Relaxed structures: MnFeAs

In MnFeAs, one Mn atom in 8 was replaced by Mg, Zn or Mo. All runs used one cell of 24 atoms, in which the atoms and the lattice relaxed.

MnFeAs (F-43m), spin-polarized, relaxed in r2SCAN (our DFT code) (doubtful):
{"group": "F-43m", "cell": {"a": 5.587}, "sites": [["As", "4b", 0, 0, 0.5], ["Fe", "4d", 0.25, 0.25, 0.75], ["Mn", "4a", 0, 0, 0]]}

MnFeAs (F-43m), spin-polarized, relaxed in vdW-DF2 (VASP) (doubtful):
{"group": "F-43m", "cell": {"a": 5.661}, "sites": [["As", "4b", 0, 0, 0.5], ["Fe", "4d", 0.25, 0.25, 0.75], ["Mn", "4a", 0, 0, 0]]}

MnFeAs (F-43m), spin-polarized, relaxed in r2SCAN+rVV10 (our DFT code) (doubtful):
{"group": "F-43m", "cell": {"a": 5.56}, "sites": [["As", "4b", 0, 0, 0.5], ["Fe", "4d", 0.25, 0.25, 0.75], ["Mn", "4a", 0, 0, 0]]}

Mg substituting for Mn in MnFeAs (F-43m), 1 in 8, spin-polarized, relaxed in r2SCAN (our DFT code) (doubtful):
{"group": "F-43m", "cell": {"a": 11.327}, "sites": [["As", "4c", 0.25, 0.25, 0.25], ["As", "4d", 0.25, 0.25, 0.75], ["As", "24f", 0, 0, 0.251], ["Fe", "16e", 0.1253, 0.1253, 0.6253], ["Fe", "16e", 0.1302, 0.1302, 0.1302], ["Mg", "4a", 0, 0, 0], ["Mn", "4b", 0, 0, 0.5], ["Mn", "24g", 0.0043, 0.25, 0.75]]}

Mg substituting for Mn in MnFeAs (F-43m), 1 in 8, spin-polarized, relaxed in PBEsol (our DFT code) (doubtful):
{"group": "F-43m", "cell": {"a": 10.876}, "sites": [["As", "4c", 0.25, 0.25, 0.25], ["As", "4d", 0.25, 0.25, 0.75], ["As", "24f", 0, 0, 0.2491], ["Fe", "16e", 0.1248, 0.1248, 0.6248], ["Fe", "16e", 0.1317, 0.1317, 0.1317], ["Mg", "4a", 0, 0, 0], ["Mn", "4b", 0, 0, 0.5], ["Mn", "24g", 0.0023, 0.25, 0.25]]}

Mg substituting for Mn in MnFeAs (F-43m), 1 in 8, spin-polarized, relaxed in vdW-DF2 (VASP) (doubtful):
{"group": "F-43m", "cell": {"a": 11.359}, "sites": [["As", "4c", 0.25, 0.25, 0.25], ["As", "4d", 0.25, 0.25, 0.75], ["As", "24f", 0, 0, 0.2481], ["Fe", "16e", 0.1245, 0.1245, 0.6245], ["Fe", "16e", 0.1318, 0.1318, 0.1318], ["Mg", "4a", 0, 0, 0], ["Mn", "4b", 0, 0, 0.5], ["Mn", "24g", 0.0024, 0.25, 0.25]]}

Mg substituting for Mn in MnFeAs (F-43m), 1 in 8, spin-polarized, relaxed in r2SCAN+rVV10 (our DFT code) (doubtful):
{"group": "F-43m", "cell": {"a": 11.303}, "sites": [["As", "4c", 0.25, 0.25, 0.25], ["As", "4d", 0.25, 0.25, 0.75], ["As", "24f", 0, 0, 0.2537], ["Fe", "16e", 0.1229, 0.1229, 0.1229], ["Fe", "16e", 0.1283, 0.1283, 0.6283], ["Mg", "4a", 0, 0, 0], ["Mn", "4b", 0, 0, 0.5], ["Mn", "24g", 0.0142, 0.25, 0.25]]}

Zn substituting for Mn in MnFeAs (F-43m), 1 in 8, spin-polarized, relaxed in r2SCAN (our DFT code) (doubtful):
{"group": "F-43m", "cell": {"a": 11.293}, "sites": [["As", "4c", 0.25, 0.25, 0.25], ["As", "4d", 0.25, 0.25, 0.75], ["As", "24f", 0, 0, 0.253], ["Fe", "16e", 0.1255, 0.1255, 0.6255], ["Fe", "16e", 0.127, 0.127, 0.127], ["Mn", "4b", 0, 0, 0.5], ["Mn", "24g", 0.0039, 0.25, 0.75], ["Zn", "4a", 0, 0, 0]]}

Zn substituting for Mn in MnFeAs (F-43m), 1 in 8, spin-polarized, relaxed in PBEsol (our DFT code) (doubtful):
{"group": "F-43m", "cell": {"a": 10.847}, "sites": [["As", "4c", 0.25, 0.25, 0.25], ["As", "4d", 0.25, 0.25, 0.75], ["As", "24f", 0, 0, 0.2485], ["Fe", "16e", 0.1249, 0.1249, 0.6249], ["Fe", "16e", 0.1305, 0.1305, 0.1305], ["Mn", "4b", 0, 0, 0.5], ["Mn", "24g", 0.002, 0.25, 0.25], ["Zn", "4a", 0, 0, 0]]}

Zn substituting for Mn in MnFeAs (F-43m), 1 in 8, spin-polarized, relaxed in r2SCAN+rVV10 (our DFT code) (doubtful):
{"group": "F-43m", "cell": {"a": 11.292}, "sites": [["As", "4c", 0.25, 0.25, 0.25], ["As", "4d", 0.25, 0.25, 0.75], ["As", "24f", 0, 0, 0.2588], ["Fe", "16e", 0.1169, 0.1169, 0.1169], ["Fe", "16e", 0.1294, 0.1294, 0.6294], ["Mn", "4b", 0, 0, 0.5], ["Mn", "24g", 0.0177, 0.25, 0.25], ["Zn", "4a", 0, 0, 0]]}

Mo substituting for Mn in MnFeAs (F-43m), 1 in 8, spin-polarized, relaxed in r2SCAN (our DFT code) (doubtful):
{"group": "F-43m", "cell": {"a": 11.158}, "sites": [["As", "4c", 0.25, 0.25, 0.25], ["As", "4d", 0.25, 0.25, 0.75], ["As", "24f", 0, 0, 0.2495], ["Fe", "16e", 0.124, 0.124, 0.124], ["Fe", "16e", 0.1244, 0.1244, 0.6244], ["Mn", "4b", 0, 0, 0.5], ["Mn", "24g", 0.0002, 0.25, 0.25], ["Mo", "4a", 0, 0, 0]]}

Mo substituting for Mn in MnFeAs (F-43m), 1 in 8, spin-polarized, relaxed in PBEsol (our DFT code):
{"group": "F-43m", "cell": {"a": 10.891}, "sites": [["As", "4c", 0.25, 0.25, 0.25], ["As", "4d", 0.25, 0.25, 0.75], ["As", "24f", 0, 0, 0.2521], ["Fe", "16e", 0.1246, 0.1246, 0.1246], ["Fe", "16e", 0.125, 0.125, 0.625], ["Mn", "4b", 0, 0, 0.5], ["Mn", "24g", 0.0001, 0.25, 0.75], ["Mo", "4a", 0, 0, 0]]}

Mo substituting for Mn in MnFeAs (F-43m), 1 in 8, spin-polarized, relaxed in GAM (VASP) (doubtful):
{"group": "F-43m", "cell": {"a": 11.28}, "sites": [["As", "4c", 0.25, 0.25, 0.25], ["As", "4d", 0.25, 0.25, 0.75], ["As", "24f", 0, 0, 0.2473], ["Fe", "16e", 0.1237, 0.1237, 0.1237], ["Fe", "16e", 0.1242, 0.1242, 0.6242], ["Mn", "4b", 0, 0, 0.5], ["Mn", "24g", 0.0009, 0.25, 0.25], ["Mo", "4a", 0, 0, 0]]}

Mo substituting for Mn in MnFeAs (F-43m), 1 in 8, spin-polarized, relaxed in vdW-DF2 (VASP) (doubtful):
{"group": "F-43m", "cell": {"a": 11.364}, "sites": [["As", "4c", 0.25, 0.25, 0.25], ["As", "4d", 0.25, 0.25, 0.75], ["As", "24f", 0, 0, 0.2512], ["Fe", "16e", 0.1244, 0.1244, 0.1244], ["Fe", "16e", 0.1247, 0.1247, 0.6247], ["Mn", "4b", 0, 0, 0.5], ["Mn", "24g", 0.0002, 0.25, 0.75], ["Mo", "4a", 0, 0, 0]]}

Mo substituting for Mn in MnFeAs (F-43m), 1 in 8, spin-polarized, relaxed in r2SCAN+rVV10 (our DFT code) (doubtful):
{"group": "F-43m", "cell": {"a": 11.109}, "sites": [["As", "4c", 0.25, 0.25, 0.25], ["As", "4d", 0.25, 0.25, 0.75], ["As", "24f", 0, 0, 0.2498], ["Fe", "16e", 0.1241, 0.1241, 0.1241], ["Fe", "16e", 0.1244, 0.1244, 0.6244], ["Mn", "4b", 0, 0, 0.5], ["Mn", "24g", 0.0002, 0.25, 0.25], ["Mo", "4a", 0, 0, 0]]}
